Cu3Ni5 (I4/mmm)

This crystal was built from Ni (Fm-3m) by replacing 37.5% of the Ni by Cu in an ordered pattern.

Structure relaxed by PBE in the program VASP. Also run on that structure: r2SCAN (VASP). Relaxed separately: the machine-learned potential SevenNet-l3i5.

Computing times, on virtual CPUs of a shared server
Method | k-points | Work | Runs | Total CPU time
PBE (VASP) | 5×5×5 to 9×9×9 | 3 cells of 8 to 32 atoms, relaxed, some with elastic constants | 25 | 34 h
r2SCAN (VASP) | 6×6×4 or 9×9×9 | 2 cells of 8 to 16 atoms, fixed geometry | 6 | 5.6 h
SevenNet-l3i5 | n/a | 3 cells of 8 to 32 atoms, relaxed, some with phonons and elastic constants | 31 | 2.5 min
This crystal was computed as one of a series. A total includes any relaxation, mostly from another method's geometry, and further runs for band edges, spin states, other properties or references, whose cells and meshes can differ.

The density of states is a broadened average over interpolated bands, and can be 20% or more from the value at the Fermi level itself. The orbitals' densities at the program's own Fermi level add up to more than the PBE density of states. Two such values in three are over 10% too low, and some by half. Bulk Cu3Ni5 was computed with parallel spins. At its relaxed geometry under PBE, one antiparallel start ends about 15 meV per magnetic atom higher, and no other order was tried.

data_Cu3Ni5
_symmetry_space_group_name_H-M 'I4/mmm'
_symmetry_Int_Tables_number 139
_cell_length_a 5.013
_cell_length_b 5.013
_cell_length_c 7.154
_cell_angle_alpha 90
_cell_angle_beta 90
_cell_angle_gamma 90
loop_
_atom_site_label
_atom_site_fract_x
_atom_site_fract_y
_atom_site_fract_z
Ni1 0.25 0.25 0.25
Cu1 0 0 0.5
Cu2 0 0.5 0
Ni2 0 0 0

Property | Method and value
Formation energy (eV/atom) | PBE gives 0.041, SevenNet-l3i5 gives 0.023
Bulk modulus (GPa) | PBE gives 172, SevenNet-l3i5 gives 171
Density of states within 0.4 eV of E_F (states/eV per atom) | PBE gives 1.24, r2SCAN gives 0.99
Shear modulus (GPa) | PBE gives 68, SevenNet-l3i5 gives 64

At 0 K, SevenNet-l3i5 finds no imaginary vibration in a supercell of 64 atoms. In PBE it is unstable against its elements.